Tetragonal TiZr2Al from first principles

This crystal was derived from ScZr2Al (I4/mmm) by replacing Sc by Ti.

Structure relaxed by r2SCAN in our DFT code. Relaxed separately: PBEsol (our DFT code).

Computing times, on virtual CPUs of a shared AMD EPYC server
Method | k-points | One run
r2SCAN (our DFT code) | 11×11×11 | 36 s on 1 CPU
PBEsol (our DFT code) | 11×11×11 | 21 s on 1 CPU
TM (VASP) | 11×11×11 | not given
r2SCAN+SOC (our DFT code) | 11×11×11 | 64 s on 1 CPU
HISS+SOC (our DFT code) | 9×9×9 | 3.5 min on 16 CPUs
HSE06 (our DFT code) | 9×9×9 | 28 s on 4 CPUs
PBEsol+DMFT (w2dynamics) | 12×12×12 | not given
One run is the wall time to compute the 4-atom cell from scratch, at fixed geometry with those k-points, plus any analysis of its bands, orbitals and charges, which differs between methods. DMFT's k-points and times are for primitive cells, which can have fewer atoms, and one run covers its bands and all the iterations of its loop.

The plasma energy is the unscreened one, from the bands' slopes on the Fermi surface, which was sampled on a fine grid of its own, and not on the k-mesh. It is not the plasmon's energy, which is shifted by transitions between bands. Among metals that have been measured, Drude fits to optical data mostly come within 10% of such values for simple and noble metals. They are up to about 40% lower for transition metals and their compounds, and lower still for strongly correlated ones. The mean over directions is a root mean square, and can be far from the value in any one direction: here the values in the basal plane and along c differ by a factor of up to 1.6. The resistivity is only the part that phonons cause in a perfect, ordered crystal, by the Boltzmann equation with harmonic phonons and no thermal expansion. In tests, half of 74 compounds measured 1.1 to 2 times r2SCAN's value, or 1.2 to 2.1 times PBEsol's, in part from their defects. A quarter measured more, carbides often several times as much, and a few about a third less than was computed. With a mean free path under about 3 nm a real metal's resistivity begins to saturate. That is left out, and may be why PBEsol puts titanium's and vanadium's about 25% high. Vanadium's is 60% high in r2SCAN, which makes its coupling too strong. The mean over directions is the inverse of the mean conductivity, and is near a polycrystal's value.

data_TiZr2Al
_symmetry_space_group_name_H-M 'I4/mmm'
_symmetry_Int_Tables_number 139
_cell_length_a 4.232
_cell_length_b 4.232
_cell_length_c 8.801
_cell_angle_alpha 90
_cell_angle_beta 90
_cell_angle_gamma 90
loop_
_atom_site_label
_atom_site_fract_x
_atom_site_fract_y
_atom_site_fract_z
Al1 0 0 0.5
Ti1 0 0 0
Zr1 0 0.5 0.25

Formation energy (eV/atom): r2SCAN gives −0.257, PBEsol gives −0.249
Volume per atom (Å³): r2SCAN gives 19.70, PBEsol gives 19.08
Resistivity from phonons at 300 K (mean over directions), in μΩ cm: r2SCAN gives 45.8, PBEsol gives 43.4
Drude plasma energy (mean over directions), in eV: r2SCAN gives 3.76, PBEsol gives 4.05

It has no band gap in r2SCAN, and the states at the Fermi level are mainly Zr d and Ti d. It has none in HISS+SOC or HSE06 either. Dynamical mean-field theory (PBEsol+DMFT in w2dynamics; U = 3.7 eV and J = 0.57 eV on Ti d) describes the paramagnet at 600 K. Such results depend on U and J. The paramagnet is a Fermi liquid. It has a mass enhancement of 1.1 and no large unscreened d moment.

A sample of this composition has been made, with a cell that fits Fm-3m (quoted by Reddy et al., 2014).

At 0 K, r2SCAN finds no imaginary vibration in a supercell of 256 atoms.